Relaxed structures: Cr2Co

Films of Cr2Co were cut with (001), (110) or (101) faces. Each has the bulk's composition, and bare surfaces. Indices refer to the conventional cell of the ordered crystal (I4/mmm). On the cubic axes of the simpler crystal in which Cr and Co aren't told apart, (001) is of the type {100}, (110) is of the type {100} and (101) is of the type {331}. The in-plane lattice was held at the bulk's, and all atoms relaxed.

The (001) surface of Cr2Co (I4/mmm), 11.1 Å film, relaxed in r2SCAN:
6
Lattice="2.4227 0 0 0 2.4227 0 0 0 22.0325" pbc="T T F"
Cr 0 0 6.475
Co 1.211 1.211 8.24
Cr 0 0 9.999
Cr 1.211 1.211 12.034
Co 0 0 13.793
Cr 1.211 1.211 15.557

The (001) surface of Cr2Co (I4/mmm), 11.1 Å film, relaxed in PBEsol:
6
Lattice="2.4171 0 0 0 2.4171 0 0 0 22.0325" pbc="T T F"
Cr 0 0 6.497
Co 1.209 1.209 8.263
Cr 0 0 10.008
Cr 1.209 1.209 12.024
Co 0 0 13.77
Cr 1.209 1.209 15.536

The (110) surface of Cr2Co (I4/mmm), 8.5 Å film, relaxed in r2SCAN:
15
Lattice="5.8202 0.0069 0 -1.0124 3.2733 0 0 0 19.8363" pbc="T T F"
Co -0.506 1.637 6.518
Cr 1.729 0.535 6.638
Cr 3.078 2.745 6.638
Co 0 0 8.191
Cr 3.635 1.124 8.203
Cr 1.173 2.156 8.203
Cr 1.699 0.525 9.918
Co -0.506 1.637 9.918
Cr 3.109 2.755 9.918
Co 0 0 11.646
Cr 3.635 1.124 11.633
Cr 1.173 2.156 11.633
Cr 1.729 0.535 13.198
Cr 3.078 2.745 13.198
Co -0.506 1.637 13.318

The (110) surface of Cr2Co (I4/mmm), 8.5 Å film, relaxed in PBEsol:
15
Lattice="5.7841 0 0 -1.01 3.2656 0 0 0 19.8363" pbc="T T F"
Co -0.505 1.633 6.532
Cr 1.724 0.533 6.644
Cr 3.05 2.732 6.644
Co 0 0 8.199
Cr 3.608 1.116 8.2
Cr 1.166 2.15 8.2
Cr 1.693 0.524 9.918
Co -0.505 1.633 9.918
Cr 3.081 2.742 9.918
Co 0 0 11.637
Cr 3.608 1.116 11.636
Cr 1.166 2.15 11.636
Cr 1.724 0.533 13.192
Cr 3.05 2.732 13.192
Co -0.505 1.633 13.304

The (101) surface of Cr2Co (I4/mmm), 9.4 Å film, relaxed in r2SCAN:
12
Lattice="2.4227 0 0 -1.2114 5.6927 0 0 0 21.6956" pbc="T T F"
Cr 1.211 1.567 6.724
Co 1.211 5.199 7.313
Cr 0 3.255 8.105
Cr 1.211 0.927 8.833
Co 1.211 4.669 9.685
Cr 0 2.656 10.436
Cr 1.211 0.438 11.26
Co 1.211 4.118 12.011
Cr 0 2.167 12.863
Cr 0 5.531 13.591
Co 1.211 3.588 14.383
Cr 0 1.527 14.972

The (101) surface of Cr2Co (I4/mmm), 9.4 Å film, relaxed in PBEsol:
12
Lattice="2.4171 0 0 -1.2085 5.6564 0 0 0 21.6956" pbc="T T F"
Cr 1.209 1.583 6.721
Co 1.209 5.206 7.329
Cr 0 3.237 8.09
Cr 1.209 0.938 8.854
Co 1.209 4.637 9.685
Cr 0 2.633 10.437
Cr 1.209 0.441 11.259
Co 1.209 4.094 12.01
Cr 0 2.137 12.841
Cr 0 5.494 13.606
Co 1.209 3.525 14.366
Cr 0 1.492 14.974
